Relaxed structures: Ga3AlP3Sb

Films of Ga3AlP3Sb with (11-20) faces were cut to different thicknesses. Each has the bulk's composition, and bare surfaces. Indices refer to the conventional cell of the ordered crystal (R3m). The in-plane lattice was held at the bulk's, and all atoms relaxed.

Ga3AlP3Sb (R3m), relaxed in HSE06:
{"group": "R3m", "cell": {"a": 3.983, "c": 39.128}, "sites": [["Al", "3a", 0, 0, 0.7519], ["Ga", "3a", 0, 0, 0.0055], ["Ga", "3a", 0, 0, 0.244], ["Ga", "3a", 0, 0, 0.4982], ["P", "3a", 0, 0, 0.1839], ["P", "3a", 0, 0, 0.4373], ["P", "3a", 0, 0, 0.6913], ["Sb", "3a", 0, 0, 0.938]]}

Ga3AlP3Sb (R3m), relaxed in PBEsol:
{"group": "R3m", "cell": {"a": 3.969, "c": 38.983}, "sites": [["Al", "3a", 0, 0, 0.752], ["Ga", "3a", 0, 0, 0.0057], ["Ga", "3a", 0, 0, 0.2437], ["Ga", "3a", 0, 0, 0.4982], ["P", "3a", 0, 0, 0.1837], ["P", "3a", 0, 0, 0.4374], ["P", "3a", 0, 0, 0.6911], ["Sb", "3a", 0, 0, 0.9381]]}

The (11-20) surface of Ga3AlP3Sb (R3m), 4.0 Å film, relaxed in HSE06:
16
Lattice="13.2438 0.0004 0 -1.1978 6.7933 0 0 0 14.9843" pbc="T T F"
Sb 10.313 3.172 5.945
P 0.779 1.403 6.422
P 6.643 4.94 6.401
P 3.12 6.556 6.424
Ga 12.67 3.173 7.14
Ga 8.834 4.951 7.21
Al 2.949 1.448 7.259
Ga 5.287 6.627 7.264
Ga 5.886 3.23 7.721
Al 2.35 4.845 7.725
Ga 9.433 1.554 7.774
Ga 12.072 6.57 7.845
P 7.242 1.543 8.583
P 3.719 3.159 8.56
P 0.181 4.799 8.562
Sb 9.714 6.569 9.04

The (11-20) surface of Ga3AlP3Sb (R3m), 4.0 Å film, relaxed in PBEsol:
16
Lattice="13.1945 -0.0002 0 -1.1937 6.7696 0 0 0 14.9843" pbc="T T F"
Sb 10.277 3.175 5.947
P 0.775 1.416 6.412
P 6.621 4.916 6.398
P 3.116 6.531 6.396
Ga 12.617 3.169 7.159
Ga 8.796 4.926 7.232
Al 2.94 1.432 7.277
Ga 5.265 6.592 7.27
Ga 5.861 3.207 7.714
Al 2.343 4.816 7.707
Ga 9.393 1.541 7.752
Ga 12.02 6.554 7.825
P 7.218 1.531 8.586
P 3.712 3.146 8.588
P 0.178 4.8 8.572
Sb 9.681 6.56 9.038

The (11-20) surface of Ga3AlP3Sb (R3m), 4.0 Å film, relaxed in r2SCAN:
16
Lattice="13.2302 0.0005 0 -1.1965 6.7859 0 0 0 14.9843" pbc="T T F"
Sb 10.3 3.169 5.946
P 0.774 1.401 6.434
P 6.639 4.937 6.412
P 3.124 6.55 6.427
Ga 12.653 3.169 7.139
Ga 8.824 4.944 7.213
Al 2.948 1.445 7.261
Ga 5.283 6.62 7.266
Ga 5.881 3.227 7.719
Al 2.35 4.838 7.723
Ga 9.422 1.551 7.772
Ga 12.055 6.562 7.846
P 0.176 4.794 8.55
P 7.237 1.544 8.572
P 3.722 3.157 8.557
Sb 9.702 6.562 9.038

The (11-20) surface of Ga3AlP3Sb (R3m), 6.0 Å film, relaxed in HSE06:
24
Lattice="13.2438 0.0004 0 -1.1978 6.7933 0 0 0 16.9686" pbc="T T F"
Sb 10.24 2.881 6
P 0.75 1.302 6.369
P 6.472 4.671 6.374
P 3.022 6.392 6.41
Ga 8.764 4.905 6.713
Al 2.989 1.509 6.929
Ga -0.514 3.215 6.857
Ga 5.277 6.6 6.931
Ga 0.311 0.22 8.484
P 7.223 1.462 8.484
Ga 9.566 2.006 8.484
P 3.683 3.145 8.484
Ga 6.041 3.575 8.484
P 0.172 4.827 8.484
Al 2.528 5.276 8.484
Sb 9.732 6.558 8.484
Al 2.989 1.509 10.039
Ga 5.277 6.6 10.038
Ga -0.514 3.215 10.111
Ga 8.764 4.905 10.255
P 0.75 1.302 10.6
P 6.472 4.671 10.595
P 3.022 6.392 10.559
Sb 10.24 2.881 10.969

The (11-20) surface of Ga3AlP3Sb (R3m), 6.0 Å film, relaxed in PBEsol:
24
Lattice="13.1945 -0.0002 0 -1.1937 6.7696 0 0 0 16.9686" pbc="T T F"
Sb 10.201 2.864 6.007
P 0.733 1.288 6.359
P 6.445 4.646 6.374
P 3.014 6.354 6.394
Ga 8.732 4.885 6.734
Al 2.974 1.492 6.944
Ga -0.514 3.2 6.876
Ga 5.257 6.57 6.952
Ga 0.322 0.24 8.484
P 7.198 1.468 8.484
Ga 9.528 2.03 8.484
P 3.673 3.139 8.484
Ga 6.023 3.574 8.484
P 0.173 4.822 8.484
Al 2.53 5.271 8.484
Sb 9.7 6.555 8.484
Al 2.974 1.492 10.025
Ga 5.257 6.57 10.017
Ga -0.514 3.2 10.093
Ga 8.732 4.885 10.235
P 0.733 1.288 10.609
P 6.445 4.646 10.595
P 3.014 6.354 10.575
Sb 10.201 2.864 10.962

The (11-20) surface of Ga3AlP3Sb (R3m), 6.0 Å film, relaxed in r2SCAN:
24
Lattice="13.2302 0.0005 0 -1.1965 6.7859 0 0 0 16.9686" pbc="T T F"
Sb 10.228 2.877 6.001
P 0.744 1.304 6.372
P 6.466 4.667 6.379
P 3.025 6.384 6.41
Ga 8.753 4.898 6.712
Al 2.987 1.508 6.924
Ga -0.515 3.214 6.86
Ga 5.273 6.591 6.936
Ga 0.307 0.222 8.484
P 7.218 1.462 8.484
Ga 9.557 2.003 8.484
P 3.682 3.138 8.484
Ga 6.036 3.57 8.484
P 0.17 4.824 8.484
Al 2.529 5.267 8.484
Sb 9.719 6.546 8.484
Al 2.987 1.508 10.044
Ga 5.273 6.591 10.033
Ga -0.515 3.214 10.109
Ga 8.753 4.898 10.257
P 0.744 1.304 10.597
P 6.466 4.667 10.59
P 3.025 6.384 10.559
Sb 10.228 2.877 10.967

The (11-20) surface of Ga3AlP3Sb (R3m), 7.9 Å film, relaxed in HSE06:
32
Lattice="13.2438 0.0004 0 -1.1978 6.7933 0 0 0 18.9529" pbc="T T F"
Sb 10.27 2.912 5.832
P 0.752 1.299 6.422
P 6.454 4.655 6.398
P 3.013 6.393 6.414
Ga 8.756 4.815 6.769
Ga -0.561 3.174 6.945
Ga 5.24 6.553 7.042
Al 2.971 1.462 7.085
Ga 9.514 1.879 8.185
Ga 0.243 0.121 8.416
Ga 6.035 3.512 8.436
Al 2.503 5.204 8.387
P 7.202 1.408 8.509
P 0.16 4.776 8.517
Sb 9.678 6.48 8.529
P 3.674 3.104 8.586
P 0.759 1.379 10.436
Sb 10.276 3.083 10.424
P 6.603 4.804 10.444
P 3.075 6.501 10.367
Ga 6.634 0.115 10.517
Ga -0.356 3.517 10.537
Al 3.102 1.808 10.566
Ga 8.916 5.276 10.768
Ga 5.838 3.157 11.911
Al 2.372 4.858 11.868
Ga -1.16 6.57 12.008
Ga 9.355 1.418 12.184
P 3.612 2.996 12.539
P 0.153 4.695 12.531
P 7.053 1.258 12.555
Sb 9.671 6.309 13.121

The (11-20) surface of Ga3AlP3Sb (R3m), 7.9 Å film, relaxed in PBEsol:
32
Lattice="13.1945 -0.0002 0 -1.1937 6.7696 0 0 0 18.9529" pbc="T T F"
Sb 10.234 2.902 5.829
P 0.737 1.287 6.431
P 6.426 4.628 6.411
P 3.004 6.363 6.395
Ga 8.723 4.784 6.802
Ga 12.626 3.157 6.97
Al 2.958 1.444 7.117
Ga 5.216 6.522 7.065
Ga 9.479 1.886 8.174
Ga 0.243 0.127 8.43
Al 2.5 5.194 8.381
P 7.18 1.408 8.51
Ga 6.02 3.504 8.454
P 0.158 4.767 8.518
Sb 9.64 6.464 8.545
P 3.668 3.102 8.601
P 0.755 1.382 10.435
Sb 10.237 3.079 10.408
P 6.583 4.793 10.443
P 3.071 6.487 10.352
Ga 6.617 0.12 10.499
Ga -0.354 3.512 10.523
Al 3.097 1.809 10.572
Ga 8.882 5.271 10.779
Al 2.361 4.829 11.836
Ga 5.813 3.137 11.888
Ga 12.029 6.542 11.983
Ga 9.32 1.4 12.151
P 7.023 1.243 12.542
P 0.14 4.672 12.522
P 3.601 2.979 12.558
Sb 9.638 6.287 13.124

The (11-20) surface of Ga3AlP3Sb (R3m), 7.9 Å film, relaxed in r2SCAN:
32
Lattice="13.2302 0.0005 0 -1.1965 6.7859 0 0 0 18.9529" pbc="T T F"
Sb 10.256 2.904 5.837
P 0.746 1.3 6.432
P 6.448 4.648 6.41
P 3.017 6.387 6.415
Ga 8.745 4.805 6.769
Ga 12.667 3.174 6.945
Ga 5.238 6.546 7.042
Al 2.971 1.463 7.075
Ga 9.503 1.881 8.194
Ga 0.241 0.122 8.422
Ga 6.029 3.506 8.444
Al 2.503 5.197 8.387
P 7.196 1.406 8.505
P 0.158 4.773 8.512
Sb 9.666 6.473 8.521
P 3.673 3.098 8.583
P 0.756 1.38 10.441
Sb 10.264 3.08 10.432
P 6.597 4.799 10.448
P 3.075 6.491 10.37
Ga 6.627 0.113 10.508
Ga -0.358 3.515 10.531
Al 3.101 1.804 10.566
Ga 8.905 5.274 10.759
Ga 5.836 3.153 11.911
Al 2.373 4.856 11.878
Ga 12.069 6.567 12.008
Ga 9.343 1.412 12.184
P 7.046 1.255 12.543
P 3.616 2.994 12.538
P 0.148 4.693 12.52
Sb 9.658 6.297 13.116

The (11-20) surface of Ga3AlP3Sb (R3m), 9.9 Å film, relaxed in HSE06:
40
Lattice="13.2438 0.0004 0 -1.1978 6.7933 0 0 0 20.9372" pbc="T T F"
Sb 10.261 2.843 5.846
P 0.744 1.285 6.437
P 6.417 4.615 6.407
P 2.995 6.357 6.464
Ga 8.729 4.774 6.659
Ga 12.678 3.16 6.945
Ga 5.226 6.523 7.045
Al 2.962 1.449 7.068
Ga 9.511 1.852 8.233
Sb 9.687 6.459 8.349
Ga 0.241 0.122 8.454
P 7.192 1.397 8.506
Ga 6.017 3.497 8.473
P 0.159 4.778 8.52
Al 2.506 5.202 8.47
P 3.671 3.099 8.552
Ga 6.633 0.095 10.469
P 0.761 1.349 10.469
Al 3.113 1.785 10.469
Sb 10.259 3.03 10.469
Ga -0.375 3.487 10.469
P 6.55 4.744 10.469
Ga 8.857 5.203 10.469
P 3.056 6.449 10.469
P 7.192 1.397 12.432
P 3.671 3.099 12.385
P 0.159 4.778 12.418
Ga 0.241 0.122 12.483
Ga 6.017 3.497 12.464
Al 2.506 5.202 12.467
Sb 9.687 6.459 12.588
Ga 9.511 1.852 12.704
Al 2.962 1.449 13.869
Ga 5.226 6.523 13.893
Ga 12.678 3.16 13.993
Ga 8.729 4.774 14.278
P 0.744 1.285 14.5
P 6.417 4.615 14.53
P 2.995 6.357 14.473
Sb 10.261 2.843 15.092

The (11-20) surface of Ga3AlP3Sb (R3m), 9.9 Å film, relaxed in PBEsol:
40
Lattice="13.1945 -0.0002 0 -1.1937 6.7696 0 0 0 20.9372" pbc="T T F"
Sb 10.225 2.82 5.859
P 0.723 1.27 6.441
P 6.39 4.591 6.418
P 2.986 6.328 6.455
Ga 8.698 4.741 6.685
Ga 12.621 3.141 6.98
Al 2.94 1.431 7.101
Ga 5.206 6.493 7.076
Ga 9.477 1.854 8.239
Sb 9.653 6.438 8.353
Ga 0.244 0.13 8.467
P 7.168 1.4 8.513
Ga 5.999 3.491 8.485
P 0.156 4.77 8.525
Al 2.5 5.192 8.475
P 3.662 3.095 8.559
Ga 6.616 0.101 10.469
P 0.757 1.349 10.469
Al 3.103 1.785 10.469
Sb 10.226 3.023 10.469
Ga -0.366 3.48 10.469
P 6.523 4.731 10.469
Ga 8.822 5.191 10.469
P 3.053 6.434 10.469
P 7.168 1.4 12.424
P 3.662 3.095 12.379
P 0.156 4.77 12.412
Ga 0.244 0.13 12.47
Ga 5.999 3.491 12.452
Al 2.5 5.192 12.463
Sb 9.653 6.438 12.584
Ga 9.477 1.854 12.698
Al 2.94 1.431 13.836
Ga 5.206 6.493 13.861
Ga 12.621 3.141 13.957
Ga 8.698 4.741 14.252
P 0.723 1.27 14.496
P 6.39 4.591 14.52
P 2.986 6.328 14.482
Sb 10.225 2.82 15.078

The (11-20) surface of Ga3AlP3Sb (R3m), 9.9 Å film, relaxed in r2SCAN:
40
Lattice="13.2302 0.0005 0 -1.1965 6.7859 0 0 0 20.9372" pbc="T T F"
Sb 10.25 2.839 5.852
P 0.738 1.284 6.436
P 6.413 4.611 6.411
P 2.997 6.356 6.473
Ga 8.72 4.766 6.659
Ga 12.664 3.159 6.944
Ga 5.224 6.518 7.049
Al 2.96 1.453 7.063
Ga 9.5 1.847 8.238
Sb 9.676 6.45 8.348
Ga 0.239 0.124 8.454
P 7.183 1.394 8.508
Ga 6.013 3.493 8.476
P 0.154 4.775 8.518
Al 2.502 5.191 8.471
P 3.672 3.092 8.554
Ga 6.628 0.092 10.469
P 0.756 1.345 10.469
Al 3.107 1.782 10.469
Sb 10.25 3.029 10.469
Ga -0.373 3.485 10.469
P 6.545 4.738 10.469
Ga 8.849 5.199 10.469
P 3.055 6.442 10.469
P 7.183 1.394 12.429
P 3.672 3.092 12.383
P 0.154 4.775 12.419
Ga 0.239 0.124 12.483
Ga 6.013 3.493 12.461
Al 2.502 5.191 12.467
Sb 9.676 6.45 12.589
Ga 9.5 1.847 12.7
Al 2.96 1.453 13.874
Ga 5.224 6.518 13.888
Ga 12.664 3.159 13.993
Ga 8.72 4.766 14.278
P 0.738 1.284 14.501
P 6.413 4.611 14.526
P 2.997 6.356 14.464
Sb 10.25 2.839 15.085
